Relaxed structures: SnGeBi4Te8

In SnGeBi4Te8, one Te atom in 16 (site 2 of 4) was replaced by P, Br or Sb. All runs used one cell of 28 atoms, in which the atoms and the lattice relaxed.

SnGeBi4Te8 (P-1), relaxed in r2SCAN+rVV10:
{"group": "P-1", "cell": {"a": 4.372, "b": 7.582, "c": 14.315, "alpha": 95.12, "beta": 98.78, "gamma": 90.0}, "sites": [["Bi", "2i", 0.1364, 0.7102, 0.2722], ["Bi", "2i", 0.3649, 0.787, 0.7303], ["Ge", "1e", 0.5, 0.5, 0], ["Sn", "1a", 0, 0, 0], ["Te", "2i", 0.0609, 0.3634, 0.1218], ["Te", "2i", 0.196, 0.0683, 0.3918], ["Te", "2i", 0.303, 0.4377, 0.6062], ["Te", "2i", 0.4369, 0.1557, 0.874]]}

P substituting for Te (site 2 of 4) in SnGeBi4Te8 (P-1), 1 in 16, relaxed in r2SCAN+rVV10:
28
Lattice="0.0109 8.632 0.0038 0.6778 4.3137 -7.4953 -14.0303 -2.1749 0.0415" pbc="T T T"
Sn 0.636 4.335 -7.474
Sn 0.668 8.606 -7.47
Te -7.791 6.454 -6.941
Te -7.759 10.74 -6.908
Te -1.189 6.476 -6.314
Te -1.178 10.786 -6.317
Bi -9.589 4.279 -5.857
Bi -9.727 8.602 -5.884
Bi -3.532 4.183 -5.246
Bi -3.528 8.792 -5.24
Te -11.847 2.132 -4.736
Te -11.828 6.453 -4.723
P -5.067 2.173 -4.203
Te -5.245 6.489 -4.177
Ge 0.176 6.468 -3.845
Ge -13.573 8.612 -3.708
Te -8.091 8.633 -3.257
Te -8.059 4.254 -3.244
Te -1.464 4.322 -2.716
Te -1.457 8.631 -2.719
Bi -9.958 2.135 -2.117
Bi -9.878 6.441 -2.11
Bi -3.828 2.168 -1.797
Bi -3.659 6.491 -1.581
Te -12.109 -0.03 -1.126
Te -12.098 4.311 -1.099
Te -5.558 -0.007 -0.514
Te -5.544 4.352 -0.512

P substituting for Te (site 2 of 4) in SnGeBi4Te8 (P-1), 1 in 16, relaxed in rVV10:
28
Lattice="0.0128 8.86 0.019 0.6821 4.4146 -7.6404 -14.0443 -2.2354 0.0435" pbc="T T T"
Sn 0.626 4.442 -7.615
Sn 0.662 8.815 -7.608
Te -7.719 6.617 -7.064
Te -7.677 11.018 -7.014
Te -1.243 6.636 -6.442
Te -1.217 11.056 -6.438
Bi -9.525 4.381 -5.957
Bi -9.672 8.82 -5.983
Bi -3.602 4.276 -5.355
Bi -3.592 9.023 -5.332
Te -11.812 2.182 -4.821
Te -11.788 6.621 -4.797
P -5.168 2.221 -4.292
Te -5.315 6.651 -4.266
Ge 0.16 6.622 -3.918
Ge -13.558 8.821 -3.756
Te -7.982 4.358 -3.287
Te -8.011 8.863 -3.296
Te -1.506 4.431 -2.768
Te -1.49 8.851 -2.761
Bi -9.911 2.188 -2.149
Bi -9.821 6.607 -2.131
Bi -3.901 2.21 -1.836
Bi -3.708 6.651 -1.607
Te -12.075 -0.036 -1.134
Te -12.062 4.428 -1.102
Te -5.642 -0.014 -0.534
Te -5.615 4.457 -0.514

Br substituting for Te (site 2 of 4) in SnGeBi4Te8 (P-1), 1 in 16, relaxed in r2SCAN+rVV10:
28
Lattice="-0.0289 8.8237 -0.0515 0.6308 4.4541 -7.5765 -14.0033 -2.1605 0.0073" pbc="T T T"
Te -7.941 6.66 -7.073
Te -7.939 11.117 -7.098
Te -1.396 6.656 -6.451
Te -1.299 11.063 -6.444
Bi -9.793 4.479 -5.975
Bi -9.667 8.902 -5.976
Bi -3.363 8.813 -5.453
Bi -3.345 4.494 -5.424
Te -11.926 2.278 -4.821
Te -11.933 6.671 -4.845
Br -5.106 2.26 -4.257
Te -5.217 6.65 -4.314
Ge 0.159 2.229 -3.784
Ge -13.513 4.486 -3.746
Te -8.171 8.886 -3.352
Te -8.217 4.457 -3.35
Te -1.53 4.416 -2.761
Te -1.541 8.85 -2.794
Bi -9.964 2.241 -2.212
Bi -9.96 6.686 -2.234
Bi -3.764 6.635 -1.651
Bi -3.557 2.226 -1.552
Te -12.173 0.046 -1.182
Te -12.165 4.468 -1.21
Te -5.477 0.039 -0.506
Te -5.494 4.402 -0.538
Sn -13.991 6.641 -0.065
Sn -13.972 2.277 -0.04

Br substituting for Te (site 2 of 4) in SnGeBi4Te8 (P-1), 1 in 16, relaxed in rVV10:
28
Lattice="-0.0256 9.0023 -0.0518 0.6514 4.5438 -7.7429 -14.0297 -2.2094 0.0401" pbc="T T T"
Te -7.834 6.791 -7.201
Te -7.832 11.339 -7.222
Te -1.446 6.793 -6.592
Te -1.333 11.287 -6.584
Bi -9.723 4.562 -6.08
Bi -9.579 9.074 -6.077
Bi -3.426 8.995 -5.57
Bi -3.399 4.58 -5.535
Te -11.897 2.326 -4.899
Te -11.903 6.803 -4.917
Te -5.312 6.783 -4.406
Br -5.185 2.299 -4.348
Ge 0.152 2.268 -3.873
Ge -13.51 4.565 -3.795
Te -8.125 4.539 -3.389
Te -8.074 9.061 -3.391
Te -1.595 9.041 -2.853
Te -1.579 4.505 -2.818
Bi -9.887 6.815 -2.252
Bi -9.896 2.279 -2.234
Bi -3.851 6.765 -1.684
Bi -3.635 2.271 -1.584
Te -12.148 0.041 -1.171
Te -12.14 4.555 -1.199
Te -5.59 0.038 -0.51
Te -5.611 4.5 -0.548
Sn -13.976 2.318 -0.007
Sn -14.002 6.768 -0.039

Sb substituting for Te (site 2 of 4) in SnGeBi4Te8 (P-1), 1 in 16, relaxed in r2SCAN+rVV10:
28
Lattice="0.0099 8.7323 0.0212 0.6677 4.3486 -7.5046 -14.0208 -2.1986 0.0202" pbc="T T T"
Sn 0.635 4.349 -7.498
Sn 0.64 8.711 -7.485
Te -7.811 6.531 -6.959
Te -7.789 10.871 -6.936
Te -1.133 6.534 -6.316
Te -1.178 10.898 -6.31
Bi -9.582 4.335 -5.879
Bi -9.726 8.699 -5.886
Bi -3.512 4.296 -5.314
Bi -3.497 8.794 -5.29
Te -11.83 2.147 -4.76
Te -11.817 6.538 -4.74
Sb -5.376 2.177 -4.249
Te -5.201 6.548 -4.186
Ge 0.178 6.529 -3.8
Ge -13.519 8.706 -3.726
Te -8.098 4.334 -3.226
Te -8.11 8.714 -3.243
Te -1.459 4.369 -2.721
Te -1.446 8.715 -2.71
Bi -9.959 2.153 -2.138
Bi -9.947 6.527 -2.118
Bi -3.817 2.173 -1.688
Bi -3.575 6.548 -1.582
Te -12.103 -0.018 -1.122
Te -12.073 4.353 -1.1
Te -5.517 -0.023 -0.524
Te -5.495 4.39 -0.504

Sb substituting for Te (site 2 of 4) in SnGeBi4Te8 (P-1), 1 in 16, relaxed in rVV10:
28
Lattice="0.0086 8.9296 0.0194 0.6799 4.4487 -7.6758 -14.0749 -2.2461 0.0405" pbc="T T T"
Sn 0.637 4.447 -7.67
Sn 0.637 8.909 -7.657
Te -7.753 6.679 -7.102
Te -7.742 11.119 -7.081
Te -1.164 6.683 -6.461
Te -1.22 11.145 -6.458
Bi -9.552 4.44 -5.996
Bi -9.698 8.896 -6.003
Bi -3.572 4.403 -5.44
Bi -3.553 8.985 -5.416
Te -11.825 2.196 -4.847
Te -11.818 6.692 -4.829
Sb -5.448 2.227 -4.342
Te -5.291 6.698 -4.286
Ge 0.173 6.677 -3.884
Ge -13.554 8.91 -3.79
Te -8.057 4.431 -3.286
Te -8.07 8.915 -3.301
Te -1.5 4.47 -2.782
Te -1.487 8.911 -2.771
Bi -9.945 2.206 -2.168
Bi -9.936 6.675 -2.15
Bi -3.881 2.223 -1.718
Bi -3.65 6.7 -1.62
Te -12.109 -0.015 -1.129
Te -12.074 4.454 -1.106
Te -5.612 -0.016 -0.533
Te -5.59 4.487 -0.512
